Tetragonal Pt12Ni2Ru from first principles

Pt12Ni2Ru was derived from Pt4Ni (I4/m) by replacing 33.3% of the Ni by Co in an ordered pattern, then replacing Co by Ru.

Method
VASP relaxed the cell in PBEsol, with PBE PAW potentials (Ni, Ru_pv, Pt), a 500 eV cutoff, Gaussian smearing of 0.1 eV. That geometry also served for r2SCAN (VASP) and BEEF-vdW (VASP). A copy was also relaxed with the machine-learned potential SevenNet-0.

Computing times, on virtual CPUs of a shared Intel Xeon server
Method | k-points | One run
PBEsol (VASP) | 6×6×6 | not given
BEEF-vdW (VASP) | 6×6×6 | not given
r2SCAN (VASP) | 6×6×6 | not given
SevenNet-0 | n/a | under 1 s on 1 CPU
PBEsol+DMFT (w2dynamics) | 6×6×6 | 23 min on 8 CPUs
One run is the wall time to compute the 15-atom cell from scratch, at fixed geometry with those k-points, plus any analysis of its bands, orbitals and charges, which differs between methods. DMFT's k-points and times are for primitive cells, which can have fewer atoms, and one run covers its bands and all the iterations of its loop.

BEEF-vdW is a GGA with nonlocal correlation for dispersion forces, fitted with surface chemistry in mind. The density of states is a broadened average over interpolated bands, and can be 20% or more from the value at the Fermi level itself. Bulk Pt12Ni2Ru was computed with parallel spins. At its relaxed geometry under PBEsol, one antiparallel start ends about 20 meV per magnetic atom higher, and no other order was tried. A review of the runs doubts the formation energy from BEEF-vdW (VASP), as the result may owe much to the strain of another method's geometry.

Structure
The crystal is tetragonal, I4/m (No. 87), with a = 6.103 Å, c = 11.569 Å. Its sites are Ru 2a (0, 0, 0); Ni 4e (0, 0, 0.3344); Pt 8h (0.397, 0.204, 0), 16i (0.101, 0.298, 0.1672).

Stability
At 0 K, SevenNet-0 finds no imaginary vibration in a supercell of 60 atoms.

Properties
Property | Method and value
Formation energy (eV/atom) | PBEsol gives −0.012, SevenNet-0 gives −0.001
Spin moment per atom (μB) | PBEsol gives 0.17, r2SCAN gives 0.42, BEEF-vdW gives 0.24
Volume per atom (Å³) | PBEsol gives 14.36, SevenNet-0 gives 14.98
Bulk modulus (GPa) | SevenNet-0 gives 219
Density of states within 0.4 eV of E_F (states/eV per atom) | PBEsol gives 1.50, r2SCAN gives 1.22, BEEF-vdW gives 1.46

It has no band gap in PBEsol, and the states at the Fermi level are mainly Pt d. Dynamical mean-field theory (PBEsol+DMFT in w2dynamics; U = 8.5 eV and J = 0.93 eV on Ni d; U = 4.7 eV and J = 0.62 eV on Ru d) describes the paramagnet at 600 K. Such results depend on U and J. The paramagnet is a Fermi liquid. It has a mass enhancement of 1.3 and no large unscreened d moment.